Hf2Ta3VC6 (C2/m)

The starting structure is that of TaC (Fm-3m), with 1/3 of the Ta replaced by Hf and 1/6 of the Ta replaced by V in one ordered arrangement.

Method
We optimised the atoms and lattice with plane-wave r2SCAN in our DFT code, keeping the symmetry. We then ran the hybrid HSE06 (our DFT code) on the result. For comparison we relaxed it with PBEsol (our DFT code).

Computing times, on virtual CPUs of a shared Intel Xeon server
Method | k-points | One run
r2SCAN (our DFT code) | 11×11×4 | 2 min on 2 CPUs
r2SCAN (VASP) | 11×11×4 | not given
PBEsol (our DFT code) | 11×11×4 | 3 min on 1 CPU
r2SCAN+SOC (our DFT code) | 11×11×4 | 2.9 min on 4 CPUs
HSE06 (our DFT code) | 10×10×4 | 1.9 min on 8 CPUs
HSE12s (our DFT code) | 10×10×4 | 3.3 min on 8 CPUs
One run is the wall time to compute the 12-atom cell from scratch, at fixed geometry with those k-points, plus any analysis of its bands, orbitals and charges, which differs between methods.

The formation energy's elemental references include diamond-cubic C. HSE06 tends to make a metal's bands too wide and its moments too large, so a GGA is often nearer to measurement. The density of states is a broadened average over interpolated bands, and can be 20% or more from the value at the Fermi level itself.

Structure
The crystal is monoclinic (C2/m). Its primitive cell in POSCAR format:
Hf2Ta3VC6
1.0
5.257 -1.5825 -0.0154
5.257 1.5825 -0.0154
-3.8471 0 8.1111
C V Hf Ta
6 1 2 3
Direct
0.1637 0.1637 0.0848
0.5068 0.5068 0.2545
0.8372 0.8372 0.4223
0.1628 0.1628 0.5777
0.4932 0.4932 0.7455
0.8363 0.8363 0.9152
0.5 0.5 0.5
0.164 0.164 0.8263
0.836 0.836 0.1737
0.8308 0.8308 0.6599
0.5 0.5 0
0.1692 0.1692 0.3401

Properties
Property | r2SCAN | HSE06 | PBEsol
Formation energy (eV/atom) | −0.837 | n/a | −0.749
Volume per atom (Å³) | 11.23 | n/a | 11.02
Bulk modulus (GPa) | n/a | n/a | 299
Density of states within 0.4 eV of E_F (states/eV per atom) | 0.30 | 0.24 | 0.32
Shear modulus (GPa) | n/a | n/a | 215

It has no band gap in r2SCAN, and the states at the Fermi level are mainly V d and Ta d. It has none in HSE06 or HSE12s either.

Stability
At 0 K, PBEsol finds no imaginary vibration at the zone centre, though the machine-learned potential PET-OMat-S finds it unstable, with imaginary vibration in a supercell of 48 atoms (down to 52i cm⁻¹).